Tetragonal CsKMn2F6 from first principles

The starting structure is that of KMnF3 (P21/m), with the K on one of its sites replaced by Cs.

VASP relaxed the atoms and the lattice in PBE+U, with PBE PAW potentials (F, K_sv, Mn_pv, Cs_sv), a 520 eV cutoff, Gaussian smearing of 0.05 eV, U = 3.9 eV on Mn d and 4×3×4 k-points along the computed cell's own vectors. r2SCAN was run once at that geometry, with no U, from the same starting spins. The spins are collinear and spin–orbit coupling is left out, so no moment has an orbital part. An atom's moment is the part within a sphere round it, so the atoms' moments needn't add up to the cell's. In a test, such moments on V to Ni lay typically 0.2 to 0.4 μB from measured ordered moments. In a test, a search of spin orders like the one below ended with antiparallel spins for three in four known antiferromagnets, and with parallel ones for seven in eight ferromagnets.

Computing times, on virtual CPUs of a shared Intel Xeon server
Method | k-points | Work | Runs | Total CPU time
PBE+U (VASP) | 4×3×4 | 1 cell of 20 atoms, relaxed | 6 | 2.4 h
r2SCAN (VASP) | 4×3×4 | 1 cell of 20 atoms, fixed geometry | 1 | 69 min
A total includes any relaxation, mostly from another method's geometry, and further runs for band edges, spin states, other properties or references, whose cells and meshes can differ.

The PBE+U formation energy is against the pure elements, each relaxed by the same method but with no U on Mn. It includes the fitted corrections of Wang et al. (2021) that the Materials Project uses: −0.462 eV for each F and −1.668 eV for each Mn. In a test on known compounds, such values lay typically 0.05 eV per atom from measured enthalpies, and over 0.18 in one case of ten. It doesn't show whether the crystal is stable against other compounds.

The crystal is tetragonal (P4/mmm). Its 20-atom cell in fractional coordinates:
a, b, c = 6.125, 8.626, 6.125 Å; α, β, γ = 90°, 90°, 90°
F 0 0.25 0
F 0 0.75 0
F 0.5 0.25 0.5
F 0.5 0.75 0.5
F 0.7417 0 0.7583
F 0.2583 0 0.2417
F 0.2583 0.5 0.2417
F 0.7417 0.5 0.7583
F 0.2583 0 0.7583
F 0.7417 0 0.2417
F 0.7417 0.5 0.2417
F 0.2583 0.5 0.7583
K 0.5 0.25 0
K 0.5 0.75 0
Mn 0 0 0
Mn 0 0.5 0
Mn 0.5 0 0.5
Mn 0.5 0.5 0.5
Cs 0 0.25 0.5
Cs 0 0.75 0.5

Spin moments in μB, in the same order of atoms:
PBE+U: 0.00 0.00 0.00 0.00 0.00 0.00 0.00 0.00 0.00 0.00 0.00 0.00 0.00 0.00 4.66 −4.66 −4.66 4.66 0.00 0.00
r2SCAN: 0.00 0.00 0.00 0.00 0.00 0.00 0.00 0.00 0.00 0.00 0.00 0.00 0.00 0.00 4.60 −4.60 −4.60 4.60 0.00 0.00

Net spin moment of the 20-atom cell: PBE+U gives 0.00 μB, r2SCAN gives 0.00 μB
Formation energy: PBE+U gives −3.018 eV/atom
Volume: PBE+U gives 16.18 Å³ per atom

In PBE+U the state given has antiparallel spins that cancel, and a gap at the computed k-points. Its spins started with sizes of 5 μB on Mn. The crystal was first relaxed from a start with parallel spins, and two other patterns of signs were then tried at that geometry. The lower lay 18 meV per atom of Mn below the first state, so it was relaxed in its turn and is the one given. The first had parallel spins, with a net moment of 20.00 μB for this cell. An order that wasn't tried may lie lower. The relaxation kept the symmetry of the atoms and their starting spins. Any distortions of under 0.02 Å were then averaged out. The crystal started in the space group P21/m and ended in P4/mmm. That change may belong to this one state at 0 K, and need not be seen in a sample.